Relaxed structures: Ba2OS

Films of Ba2OS with (11-20) faces were cut to different thicknesses. Each has the bulk's composition, and bare surfaces. Indices refer to the conventional cell of the ordered crystal (R-3m). The in-plane lattice was held at the bulk's, and all atoms relaxed.

Ba2OS (R-3m), relaxed in PBEsol (Quantum ESPRESSO):
{"group": "R-3m", "cell": {"a": 4.161, "c": 20.689}, "sites": [["Ba", "6c", 0, 0, 0.239], ["O", "3b", 0, 0, 0.5], ["S", "3a", 0, 0, 0]]}

Ba2OS (R-3m), relaxed in PBE+D3(BJ) (SIESTA):
{"group": "R-3m", "cell": {"a": 4.185, "c": 20.887}, "sites": [["Ba", "6c", 0, 0, 0.2393], ["O", "3b", 0, 0, 0.5], ["S", "3a", 0, 0, 0]]}

The (11-20) surface of Ba2OS (R-3m), 4.1 Å film, relaxed in PBEsol (Quantum ESPRESSO):
8
Lattice="7.3027 0.0006 0 -2.3715 6.8057 0 0 0 15.0745" pbc="T T F"
S -1.186 3.403 6.361
Ba 1.462 1.526 6.612
Ba 3.47 5.28 6.612
O 3.651 0 7.332
O 2.466 3.403 7.743
Ba 4.655 1.878 8.462
Ba 0.276 4.929 8.462
S 0 0 8.714

The (11-20) surface of Ba2OS (R-3m), 4.1 Å film, relaxed in PBE+D3(BJ) (SIESTA):
8
Lattice="7.3696 0.0092 0 -2.3852 6.8451 0 0 0 15.0745" pbc="T T F"
S -1.193 3.423 6.323
Ba 1.477 1.536 6.61
Ba 3.507 5.319 6.61
O 3.685 0.005 7.322
O 2.492 3.427 7.752
Ba 4.7 1.896 8.465
Ba 0.285 4.958 8.465
S 0 0 8.751

The (11-20) surface of Ba2OS (R-3m), 6.2 Å film, relaxed in PBEsol (Quantum ESPRESSO):
12
Lattice="7.3027 0.0006 0 -2.3715 6.8057 0 0 0 17.1489" pbc="T T F"
S -1.186 3.403 6.22
Ba 1.742 1.524 6.581
Ba 3.189 5.282 6.581
O 3.651 0 6.995
S 0 0 8.574
Ba 4.827 1.864 8.574
O 2.466 3.403 8.574
Ba 0.104 4.942 8.574
O 3.651 0 10.154
Ba 1.742 1.524 10.568
Ba 3.189 5.282 10.568
S -1.186 3.403 10.929

The (11-20) surface of Ba2OS (R-3m), 6.2 Å film, relaxed in PBE+D3(BJ) (SIESTA):
12
Lattice="7.3696 0.0092 0 -2.3852 6.8451 0 0 0 17.1489" pbc="T T F"
S -1.193 3.423 6.162
Ba 1.765 1.521 6.556
Ba 3.22 5.333 6.556
O 3.685 0.005 6.958
S 0 0 8.574
Ba 4.884 1.909 8.574
O 2.492 3.427 8.574
Ba 0.1 4.946 8.574
O 3.685 0.005 10.191
Ba 1.765 1.521 10.593
Ba 3.22 5.333 10.593
S -1.193 3.423 10.987

The (11-20) surface of Ba2OS (R-3m), 8.3 Å film, relaxed in PBEsol (Quantum ESPRESSO):
16
Lattice="7.3027 0.0006 0 -2.3715 6.8057 0 0 0 19.2234" pbc="T T F"
S -1.186 3.403 6.051
Ba 1.594 1.509 6.375
Ba 3.337 5.298 6.375
O 3.651 0 7.14
O 2.466 3.403 7.657
Ba 4.729 1.951 8.28
Ba 0.202 4.855 8.28
S 0 0 8.428
S -1.186 3.403 10.796
Ba 1.388 1.452 10.943
Ba 3.543 5.354 10.943
O 3.651 0 11.566
O 2.466 3.403 12.084
Ba 4.523 1.895 12.849
Ba 0.408 4.912 12.849
S 0 0 13.173

The (11-20) surface of Ba2OS (R-3m), 8.3 Å film, relaxed in PBE+D3(BJ) (SIESTA):
16
Lattice="7.3696 0.0092 0 -2.3852 6.8451 0 0 0 19.2234" pbc="T T F"
S -1.193 3.423 6.026
Ba 1.615 1.533 6.373
Ba 3.369 5.321 6.373
O 3.685 0.005 7.117
O 2.492 3.427 7.706
Ba 4.778 1.955 8.289
Ba 0.207 4.9 8.289
S 0 0 8.42
S -1.193 3.423 10.803
Ba 1.399 1.477 10.934
Ba 3.585 5.377 10.934
O 3.685 0.005 11.517
O 2.492 3.427 12.107
Ba 4.562 1.899 12.85
Ba 0.423 4.955 12.85
S 0 0 13.197
